Computed properties of ZrTaMo (Cmmm)

ZrTaMo was derived from Ta2Mo (Fmmm; itself made from Ta by substitution) by making a 1 + 1 superlattice of Ta and Zr (100) planes.

VASP relaxed the cell in PBE, with PBE PAW potentials (Zr_sv, Mo_sv, Ta_pv), a 450 eV cutoff, Gaussian smearing of 0.1 eV. A copy was also relaxed with the machine-learned potential SevenNet-0.

Computing times, on virtual CPUs of a shared server
Method | k-points | One run
PBE (VASP) | 10×7×7 | 4.6 min on 1 CPU
r2SCAN (VASP) | 10×7×7 | 4 min on 4 CPUs
SevenNet-0 | n/a | under 1 s on 1 CPU
One run is the wall time to compute the 6-atom cell from scratch, at fixed geometry with those k-points, plus any analysis of its bands, orbitals and charges, which differs between methods.

The density of states is a broadened average over interpolated bands, and can be 20% or more from the value at the Fermi level itself.

The crystal is orthorhombic (Cmmm). Its primitive cell in fractional coordinates:
a, b, c = 3.297, 4.946, 7.354 Å; α, β, γ = 109.65°, 90°, 90°
Mo 0 0 0
Mo 0.5 0.5 0
Zr 0 0.6622 0.3245
Zr 0 0.3378 0.6755
Ta 0.5 0.1501 0.3002
Ta 0.5 0.8499 0.6998

Property | PBE | SevenNet-0
Formation energy (eV/atom) | 0.075 | 0.016
Volume per atom (Å³) | 18.82 | 18.70
Bulk modulus (GPa) | n/a | 151
Density of states within 0.4 eV of E_F (states/eV per atom) | 1.14 | n/a

It has no band gap in PBE, and the states at the Fermi level are mainly Ta d, Mo d and Zr d.

At 0 K, SevenNet-0 finds no imaginary vibration in a supercell of 48 atoms. In PBE it is unstable against its elements.